Relaxed structures: GeBiSbTe4

In GeBiSbTe4, every Te atom was replaced by S or Se. Each began in the structure of GeBiSbTe4, and the atoms and the lattice relaxed within its symmetry.

GeBiSbTe4 (I-4m2), unstable to distortion according to a learned potential, relaxed in LDA (VASP):
{"group": "I-4m2", "cell": {"a": 6.043, "c": 11.837}, "sites": [["Bi", "2d", 0, 0.5, 0.75], ["Ge", "2a", 0, 0, 0], ["Sb", "2b", 0, 0, 0.5], ["Te", "4e", 0, 0, 0.245], ["Te", "4f", 0, 0.5, 0.0118]]}

GeBiSbS4 (I-4m2), unstable to distortion according to a learned potential, relaxed in LDA (VASP):
{"group": "I-4m2", "cell": {"a": 5.45, "c": 10.683}, "sites": [["Bi", "2d", 0, 0.5, 0.75], ["Ge", "2a", 0, 0, 0], ["S", "4e", 0, 0, 0.247], ["S", "4f", 0, 0.5, 0.0087], ["Sb", "2b", 0, 0, 0.5]]}

GeBiSbSe4 (I-4m2), unstable to distortion according to a learned potential, relaxed in LDA (VASP):
{"group": "I-4m2", "cell": {"a": 5.675, "c": 11.098}, "sites": [["Bi", "2d", 0, 0.5, 0.75], ["Ge", "2a", 0, 0, 0], ["Sb", "2b", 0, 0, 0.5], ["Se", "4e", 0, 0, 0.246], ["Se", "4f", 0, 0.5, 0.0109]]}
